Relaxed structures: NaBiZr2O6

In NaBiZr2O6, every Zr atom was replaced by Sn, Hf or Pb. Each began in the structure of NaBiZr2O6, and the atoms and the lattice relaxed within its symmetry.

NaBiZr2O6 (P4mm), unstable to distortion according to a learned potential, relaxed in r2SCAN (VASP):
{"group": "P4mm", "cell": {"a": 5.822, "c": 4.25}, "sites": [["Bi", "1b", 0.5, 0.5, 0.6259], ["Na", "1a", 0, 0, 0.5944], ["O", "2c", 0, 0.5, 0.462], ["O", "4d", 0.2644, 0.2644, 0.9174], ["Zr", "2c", 0, 0.5, 0.003]]}

NaBiSn2O6 (P4mm), unstable to distortion according to a learned potential, relaxed in r2SCAN (VASP):
{"group": "P4mm", "cell": {"a": 5.754, "c": 4.078}, "sites": [["Bi", "1b", 0.5, 0.5, 0.6075], ["Na", "1a", 0, 0, 0.5725], ["O", "2c", 0, 0.5, 0.4743], ["O", "4d", 0.2653, 0.2653, 0.9288], ["Sn", "2c", 0, 0.5, 0.988]]}

NaBiHf2O6 (P4mm), unstable to distortion according to a learned potential, relaxed in r2SCAN (VASP):
{"group": "P4mm", "cell": {"a": 5.776, "c": 4.162}, "sites": [["Bi", "1b", 0.5, 0.5, 0.6176], ["Hf", "2c", 0, 0.5, 0.995], ["Na", "1a", 0, 0, 0.5846], ["O", "2c", 0, 0.5, 0.4651], ["O", "4d", 0.2634, 0.2634, 0.9244]]}

NaBiPb2O6 (P4mm), unstable to distortion according to a learned potential, relaxed in PBE (VASP):
{"group": "P4mm", "cell": {"a": 5.606, "c": 5.353}, "sites": [["Bi", "1b", 0.5, 0.5, 0.6496], ["Na", "1a", 0, 0, 0.6276], ["O", "2c", 0, 0.5, 0.4409], ["O", "4d", 0.2589, 0.2589, 0.8846], ["Pb", "2c", 0, 0.5, 0.0613]]}

NaBiPb2O6 (P4mm), held on the lattice of NaBiZr2O6, relaxed in r2SCAN (VASP):
{"group": "P4mm", "cell": {"a": 5.821, "c": 4.251}, "sites": [["Bi", "1b", 0.5, 0.5, 0.6125], ["Na", "1a", 0, 0, 0.6098], ["O", "2c", 0, 0.5, 0.4867], ["O", "4d", 0.2667, 0.2667, 0.9], ["Pb", "2c", 0, 0.5, 0.012]]}

NaBiPb2O6 (P4mm), held on the lattice of NaBiZr2O6, relaxed in PBE (VASP):
{"group": "P4mm", "cell": {"a": 5.857, "c": 4.293}, "sites": [["Bi", "1b", 0.5, 0.5, 0.6131], ["Na", "1a", 0, 0, 0.606], ["O", "2c", 0, 0.5, 0.4892], ["O", "4d", 0.2656, 0.2656, 0.8975], ["Pb", "2c", 0, 0.5, 0.0162]]}
